Relaxed structures: GaAl4PSb4

In GaAl4PSb4, one Al atom in 16 (site 2 of 4) was replaced by Ge or Pb. All runs used one cell of 40 atoms, in which the atoms and the lattice relaxed.

Ge substituting for Al (site 2 of 4) in GaAl4PSb4 (R3m), 1 in 16, spin-polarized, relaxed in PBEsol (VASP):
{"group": "R3m", "cell": {"a": 8.55, "c": 51.947}, "sites": [["Al", "3a", 0, 0, 0.2952], ["Al", "3a", 0, 0, 0.5019], ["Al", "3a", 0, 0, 0.6982], ["Al", "9b", 0.0007, 0.5004, 0.6979], ["Al", "9b", 0.0012, 0.5006, 0.2952], ["Al", "9b", 0.1671, 0.3343, 0.8356], ["Al", "9b", 0.1676, 0.3352, 0.2379], ["Ga", "3a", 0, 0, 0.1004], ["Ga", "9b", 0.0003, 0.5001, 0.0999], ["Ge", "3a", 0, 0, 0.9057], ["P", "3a", 0, 0, 0.2495], ["P", "9b", 0.0106, 0.5053, 0.2496], ["Sb", "3a", 0, 0, 0.0495], ["Sb", "3a", 0, 0, 0.4507], ["Sb", "3a", 0, 0, 0.647], ["Sb", "3a", 0, 0, 0.8537], ["Sb", "9b", 0.0004, 0.5002, 0.6466], ["Sb", "9b", 0.0005, 0.5003, 0.0491], ["Sb", "9b", 0.0013, 0.5007, 0.4509], ["Sb", "9b", 0.167, 0.334, 0.1866]]}

Pb substituting for Al (site 2 of 4) in GaAl4PSb4 (R3m), 1 in 16, spin-polarized, relaxed in PBEsol (VASP):
{"group": "R3m", "cell": {"a": 8.588, "c": 52.175}, "sites": [["Al", "3a", 0, 0, 0.295], ["Al", "3a", 0, 0, 0.5022], ["Al", "3a", 0, 0, 0.7002], ["Al", "9b", 0.0072, 0.5036, 0.2962], ["Al", "9b", 0.1671, 0.3341, 0.0309], ["Al", "9b", 0.1682, 0.3365, 0.2379], ["Al", "9b", 0.1693, 0.3386, 0.8346], ["Ga", "3a", 0, 0, 0.0987], ["Ga", "9b", 0.0018, 0.5009, 0.1002], ["P", "3a", 0, 0, 0.2495], ["P", "9b", 0.0334, 0.5167, 0.251], ["Pb", "3a", 0, 0, 0.906], ["Sb", "3a", 0, 0, 0.0482], ["Sb", "3a", 0, 0, 0.4512], ["Sb", "3a", 0, 0, 0.6496], ["Sb", "3a", 0, 0, 0.8496], ["Sb", "9b", 0.0031, 0.5015, 0.0495], ["Sb", "9b", 0.1667, 0.3334, 0.1866], ["Sb", "9b", 0.1667, 0.3334, 0.9796], ["Sb", "9b", 0.1677, 0.3355, 0.7834]]}
